Computed properties of TaNb3W2C3N3 (Amm2)

This crystal was built from TaNb3W2N6 (Amm2; itself made from NbN by substitution) by making a 2 + 2 superlattice of N and C (100) planes (on the ordered crystal's own axes).

How was it computed?
PBEsol: plane-wave DFT (VASP), gave the structure
PET-OMat-S: machine-learned potential, relaxed for itself
LAK: meta-GGA DFT (VASP), at the PBEsol geometry

Computing times, on virtual CPUs of a shared server
Method | k-points | One run
PBEsol (VASP) | 11×11×3 | 3.4 min on 16 CPUs
LAK (VASP) | 11×11×3 | 6.6 min on 16 CPUs
PET-OMat-S | n/a | under 1 s on 1 CPU
One run is the wall time to compute the 24-atom cell from scratch, at fixed geometry with those k-points, plus any analysis of its bands, orbitals and charges, which differs between methods.

The density of states is a broadened average over interpolated bands, and can be 20% or more from the value at the Fermi level itself. The formation energy's elemental references include diamond-cubic C.

Where are the atoms?
data_TaNb3W2C3N3
_symmetry_space_group_name_H-M 'Amm2'
_symmetry_Int_Tables_number 38
_cell_length_a 10.975
_cell_length_b 2.963
_cell_length_c 15.414
_cell_angle_alpha 90
_cell_angle_beta 90
_cell_angle_gamma 90
loop_
_atom_site_label
_atom_site_fract_x
_atom_site_fract_y
_atom_site_fract_z
C1 0.3717 0 0.0019
N1 0.1248 0 0.0009
C2 0.3731 0 0.6665
N2 0.1225 0 0.667
C3 0.3769 0 0.3318
N3 0.1198 0 0.3317
Nb1 0 0 0.112
Nb2 0.5 0 0.1131
Nb3 0.2527 0 0.2216
Nb4 0.2553 0 0.8892
Ta1 0 0 0.4433
Ta2 0.5 0 0.4441
W1 0.2548 0 0.556
W2 0 0 0.7777
W3 0.5 0 0.7766

What is known of its stability?
At 0 K, PET-OMat-S finds no imaginary vibration in a supercell of 48 atoms.

What does the calculation predict?
Method | Formation energy (eV/atom) | Volume per atom (Å³) | Bulk modulus (GPa) | Density of states within 0.4 eV of E_F (states/eV per atom)
PBEsol | −0.719 | 10.44 | n/a | 0.28
PET-OMat-S | −0.541 | 10.81 | 323 | n/a
LAK | n/a | n/a | n/a | 0.24

It has no band gap in PBEsol, and the states at the Fermi level are mainly Nb d and W d.